Relaxed structures: TaS2

In TaS2, one Ta atom in 8 was replaced by Ag, W or Pb. All runs used one cell of 24 atoms, in which the atoms and the lattice relaxed.

Ag substituting for Ta in TaS2 (R-3m), 1 in 8, relaxed in r2SCAN+D3(BJ):
{"group": "R3m", "cell": {"a": 6.846, "c": 35.513}, "sites": [["Ag", "3a", 0, 0, 0.5829], ["S", "3a", 0, 0, 0.1262], ["S", "3a", 0, 0, 0.2907], ["S", "3a", 0, 0, 0.7089], ["S", "3a", 0, 0, 0.8738], ["S", "9b", 0.0162, 0.5081, 0.8739], ["S", "9b", 0.1667, 0.3334, 0.4596], ["S", "9b", 0.1668, 0.3336, 0.0423], ["S", "9b", 0.1758, 0.3516, 0.6242], ["Ta", "3a", 0, 0, 0.4179], ["Ta", "9b", 0.1667, 0.3334, 0.9156], ["Ta", "9b", 0.1669, 0.3338, 0.7509]]}

Ag substituting for Ta in TaS2 (R-3m), 1 in 8, relaxed in rVV10:
{"group": "R3m", "cell": {"a": 6.937, "c": 35.637}, "sites": [["Ag", "3a", 0, 0, 0.4171], ["S", "3a", 0, 0, 0.1267], ["S", "3a", 0, 0, 0.2916], ["S", "3a", 0, 0, 0.7089], ["S", "3a", 0, 0, 0.8733], ["S", "9b", 0.0002, 0.5001, 0.8732], ["S", "9b", 0.0004, 0.5002, 0.2915], ["S", "9b", 0.0194, 0.5097, 0.7086], ["S", "9b", 0.1752, 0.3503, 0.4599], ["Ta", "3a", 0, 0, 0.582], ["Ta", "9b", 0.0001, 0.5001, 0.4178], ["Ta", "9b", 0.0006, 0.5003, 0.5824]]}

Ag substituting for Ta in TaS2 (R-3m), 1 in 8, relaxed in r2SCAN+rVV10:
{"group": "R3m", "cell": {"a": 6.851, "c": 35.659}, "sites": [["Ag", "3a", 0, 0, 0.4171], ["S", "3a", 0, 0, 0.1261], ["S", "3a", 0, 0, 0.291], ["S", "3a", 0, 0, 0.7095], ["S", "3a", 0, 0, 0.8739], ["S", "9b", 0.0001, 0.5001, 0.8738], ["S", "9b", 0.0002, 0.5001, 0.2909], ["S", "9b", 0.0184, 0.5092, 0.7092], ["S", "9b", 0.1747, 0.3493, 0.4593], ["Ta", "3a", 0, 0, 0.5821], ["Ta", "9b", 0.0001, 0.5001, 0.4178], ["Ta", "9b", 0.0005, 0.5003, 0.5824]]}

Ag substituting for Ta in TaS2 (R-3m), 1 in 8, relaxed in HSE06+D3(BJ):
{"group": "R3m", "cell": {"a": 6.737, "c": 34.235}, "sites": [["Ag", "3a", 0, 0, 0.5829], ["S", "3a", 0, 0, 0.1284], ["S", "3a", 0, 0, 0.2923], ["S", "3a", 0, 0, 0.7071], ["S", "3a", 0, 0, 0.8717], ["S", "9b", 0.0168, 0.5084, 0.8717], ["S", "9b", 0.1667, 0.3335, 0.4618], ["S", "9b", 0.1669, 0.3338, 0.0405], ["S", "9b", 0.1767, 0.3533, 0.6261], ["Ta", "3a", 0, 0, 0.4182], ["Ta", "9b", 0.1667, 0.3334, 0.9153], ["Ta", "9b", 0.1672, 0.3344, 0.751]]}

W substituting for Ta in TaS2 (R-3m), 1 in 8, relaxed in r2SCAN+D3(BJ):
{"group": "R3m", "cell": {"a": 6.694, "c": 36.017}, "sites": [["S", "3a", 0, 0, 0.1264], ["S", "3a", 0, 0, 0.2915], ["S", "3a", 0, 0, 0.7086], ["S", "3a", 0, 0, 0.8735], ["S", "9b", 0.0034, 0.5017, 0.126], ["S", "9b", 0.1667, 0.3335, 0.6248], ["S", "9b", 0.1668, 0.3336, 0.2068], ["S", "9b", 0.1687, 0.3373, 0.0423], ["Ta", "3a", 0, 0, 0.5825], ["Ta", "9b", 0.0001, 0.5, 0.5825], ["Ta", "9b", 0.1667, 0.3335, 0.7508], ["W", "3a", 0, 0, 0.4177]]}

W substituting for Ta in TaS2 (R-3m), 1 in 8, relaxed in rVV10:
{"group": "R3m", "cell": {"a": 6.779, "c": 36.193}, "sites": [["S", "3a", 0, 0, 0.1269], ["S", "3a", 0, 0, 0.2919], ["S", "3a", 0, 0, 0.7081], ["S", "3a", 0, 0, 0.873], ["S", "9b", 0.0031, 0.5015, 0.1266], ["S", "9b", 0.1667, 0.3335, 0.6253], ["S", "9b", 0.1668, 0.3336, 0.2063], ["S", "9b", 0.1686, 0.3372, 0.0418], ["Ta", "3a", 0, 0, 0.5824], ["Ta", "9b", 0.0001, 0.5, 0.5824], ["Ta", "9b", 0.1667, 0.3335, 0.7509], ["W", "3a", 0, 0, 0.4177]]}

W substituting for Ta in TaS2 (R-3m), 1 in 8, relaxed in r2SCAN+rVV10:
{"group": "R3m", "cell": {"a": 6.7, "c": 36.186}, "sites": [["S", "3a", 0, 0, 0.1264], ["S", "3a", 0, 0, 0.2913], ["S", "3a", 0, 0, 0.7086], ["S", "3a", 0, 0, 0.8737], ["S", "9b", 0.0001, 0.5001, 0.7087], ["S", "9b", 0.0002, 0.5001, 0.1264], ["S", "9b", 0.004, 0.502, 0.2909], ["S", "9b", 0.1684, 0.3367, 0.2074], ["Ta", "3a", 0, 0, 0.4176], ["Ta", "9b", 0.0001, 0.5001, 0.5825], ["Ta", "9b", 0.1667, 0.3334, 0.7509], ["W", "3a", 0, 0, 0.5823]]}

W substituting for Ta in TaS2 (R-3m), 1 in 8, relaxed in HSE06+D3(BJ):
{"group": "R3m", "cell": {"a": 6.568, "c": 34.71}, "sites": [["S", "3a", 0, 0, 0.1289], ["S", "3a", 0, 0, 0.2934], ["S", "3a", 0, 0, 0.7067], ["S", "3a", 0, 0, 0.871], ["S", "9b", 0.0004, 0.5002, 0.7067], ["S", "9b", 0.0005, 0.5003, 0.1289], ["S", "9b", 0.0045, 0.5023, 0.2929], ["S", "9b", 0.1684, 0.3368, 0.2049], ["Ta", "3a", 0, 0, 0.4178], ["Ta", "9b", 0.0004, 0.5002, 0.5822], ["Ta", "9b", 0.1667, 0.3334, 0.7512], ["W", "3a", 0, 0, 0.582]]}

Pb substituting for Ta in TaS2 (R-3m), 1 in 8, relaxed in r2SCAN+D3(BJ):
{"group": "R3m", "cell": {"a": 6.982, "c": 35.38}, "sites": [["Pb", "3a", 0, 0, 0.4168], ["S", "3a", 0, 0, 0.1258], ["S", "3a", 0, 0, 0.2906], ["S", "3a", 0, 0, 0.7097], ["S", "3a", 0, 0, 0.8746], ["S", "9b", 0.0002, 0.5001, 0.8744], ["S", "9b", 0.0004, 0.5002, 0.2903], ["S", "9b", 0.0316, 0.5158, 0.7088], ["S", "9b", 0.1811, 0.3621, 0.4597], ["Ta", "3a", 0, 0, 0.5822], ["Ta", "9b", 0.0002, 0.5001, 0.4178], ["Ta", "9b", 0.1667, 0.3334, 0.9158]]}

Pb substituting for Ta in TaS2 (R-3m), 1 in 8, relaxed in rVV10:
{"group": "R3m", "cell": {"a": 7.084, "c": 35.41}, "sites": [["Pb", "3a", 0, 0, 0.5833], ["S", "3a", 0, 0, 0.1258], ["S", "3a", 0, 0, 0.2907], ["S", "3a", 0, 0, 0.7089], ["S", "3a", 0, 0, 0.8736], ["S", "9b", 0.0307, 0.5154, 0.8729], ["S", "9b", 0.1668, 0.3337, 0.4595], ["S", "9b", 0.167, 0.334, 0.0426], ["S", "9b", 0.1837, 0.3674, 0.6251], ["Ta", "3a", 0, 0, 0.418], ["Ta", "9b", 0.0001, 0.5001, 0.4175], ["Ta", "9b", 0.1668, 0.3336, 0.9154]]}

Pb substituting for Ta in TaS2 (R-3m), 1 in 8, relaxed in r2SCAN+rVV10:
{"group": "R3m", "cell": {"a": 6.986, "c": 35.5}, "sites": [["Pb", "3a", 0, 0, 0.4168], ["S", "3a", 0, 0, 0.1257], ["S", "3a", 0, 0, 0.2905], ["S", "3a", 0, 0, 0.7098], ["S", "3a", 0, 0, 0.8746], ["S", "9b", 0.0002, 0.5001, 0.8744], ["S", "9b", 0.0004, 0.5002, 0.2902], ["S", "9b", 0.0317, 0.5158, 0.7089], ["S", "9b", 0.181, 0.362, 0.4596], ["Ta", "3a", 0, 0, 0.5822], ["Ta", "9b", 0.0001, 0.5, 0.5824], ["Ta", "9b", 0.0002, 0.5001, 0.4178]]}

Pb substituting for Ta in TaS2 (R-3m), 1 in 8, relaxed in HSE06+D3(BJ):
{"group": "R3m", "cell": {"a": 6.868, "c": 34.114}, "sites": [["Pb", "3a", 0, 0, 0.4168], ["S", "3a", 0, 0, 0.1278], ["S", "3a", 0, 0, 0.2926], ["S", "3a", 0, 0, 0.708], ["S", "3a", 0, 0, 0.8725], ["S", "9b", 0.0001, 0.5, 0.8722], ["S", "9b", 0.0006, 0.5003, 0.2921], ["S", "9b", 0.0307, 0.5154, 0.7071], ["S", "9b", 0.1804, 0.3607, 0.4617], ["Ta", "3a", 0, 0, 0.5819], ["Ta", "9b", 0.0003, 0.5001, 0.418], ["Ta", "9b", 0.1668, 0.3335, 0.9157]]}
